Relaxed structures: Ni4AgCuSn2

One point defect at a time was put into Ni4AgCuSn2: Cu vacancy; Ni-on-Cu antisite. The perfect cell has 32 atoms. Its lattice was held, and the atoms relaxed.

A neutral Cu vacancy in Ni4AgCuSn2 (R-3m), 32-atom cell, relaxed in PBEsol (VASP):
{"group": "R-3m", "cell": {"a": 8.466, "c": 20.839}, "sites": [["Ag", "3b", 0, 0, 0.5], ["Ag", "9d", 0, 0.5, 0.5], ["Cu", "9e", 0, 0.5, 0], ["Ni", "6c", 0, 0, 0.1189], ["Ni", "6c", 0, 0, 0.3716], ["Ni", "18h", 0.002, 0.501, 0.1202], ["Ni", "18h", 0.0039, 0.502, 0.3728], ["Sn", "6c", 0, 0, 0.2491], ["Sn", "18h", 0.0028, 0.5014, 0.7483]]}

A neutral Ni-on-Cu antisite in Ni4AgCuSn2 (R-3m), 32-atom cell, relaxed in PBEsol (VASP):
{"group": "R-3m", "cell": {"a": 8.466, "c": 20.839}, "sites": [["Ag", "3b", 0, 0, 0.5], ["Ag", "9d", 0, 0.5, 0.5], ["Cu", "9e", 0, 0.5, 0], ["Ni", "3a", 0, 0, 0], ["Ni", "6c", 0, 0, 0.1205], ["Ni", "6c", 0, 0, 0.3724], ["Ni", "18h", 0.0009, 0.5004, 0.3721], ["Ni", "18h", 0.0016, 0.5008, 0.1201], ["Sn", "6c", 0, 0, 0.2503], ["Sn", "18h", 0.0027, 0.5014, 0.749]]}
